Relaxed structures: Y2C

In Y2C, every Y atom was replaced by Sc or Ti. Each began in the structure of Y2C, and the atoms and the lattice relaxed within its symmetry.

Y2C (R-3m), relaxed in LDA (ABINIT):
{"group": "R-3m", "cell": {"a": 3.527, "c": 18.106}, "sites": [["C", "3a", 0, 0, 0], ["Y", "6c", 0, 0, 0.26]]}

Sc2C (R-3m), relaxed in LDA (ABINIT):
{"group": "R-3m", "cell": {"a": 3.265, "c": 16.326}, "sites": [["C", "3a", 0, 0, 0], ["Sc", "6c", 0, 0, 0.259]]}

Sc2C (R-3m), relaxed in MS0 (VASP):
{"group": "R-3m", "cell": {"a": 3.36, "c": 16.46}, "sites": [["C", "3a", 0, 0, 0], ["Sc", "6c", 0, 0, 0.258]]}

Ti2C (R-3m), relaxed in r2SCAN (VASP):
{"group": "R-3m", "cell": {"a": 3.082, "c": 14.461}, "sites": [["C", "3a", 0, 0, 0], ["Ti", "6c", 0, 0, 0.2546]]}

Ti2C (R-3m), relaxed in LDA (ABINIT):
{"group": "R-3m", "cell": {"a": 3.029, "c": 14.17}, "sites": [["C", "3a", 0, 0, 0], ["Ti", "6c", 0, 0, 0.2537]]}

Ti2C (R-3m), relaxed in MS0 (VASP):
{"group": "R-3m", "cell": {"a": 3.085, "c": 14.375}, "sites": [["C", "3a", 0, 0, 0], ["Ti", "6c", 0, 0, 0.2538]]}

Sc2C (R-3m), held on the lattice of Y2C, relaxed in r2SCAN (VASP):
{"group": "R-3m", "cell": {"a": 3.62, "c": 18.362}, "sites": [["C", "3a", 0, 0, 0], ["Sc", "6c", 0, 0, 0.2689]]}

Sc2C (R-3m), held on the lattice of Y2C, relaxed in LDA (ABINIT):
{"group": "R-3m", "cell": {"a": 3.527, "c": 18.106}, "sites": [["C", "3a", 0, 0, 0], ["Sc", "6c", 0, 0, 0.2698]]}

Sc2C (R-3m), held on the lattice of Y2C, relaxed in MS0 (VASP):
{"group": "R-3m", "cell": {"a": 3.63, "c": 18.289}, "sites": [["C", "3a", 0, 0, 0], ["Sc", "6c", 0, 0, 0.2672]]}
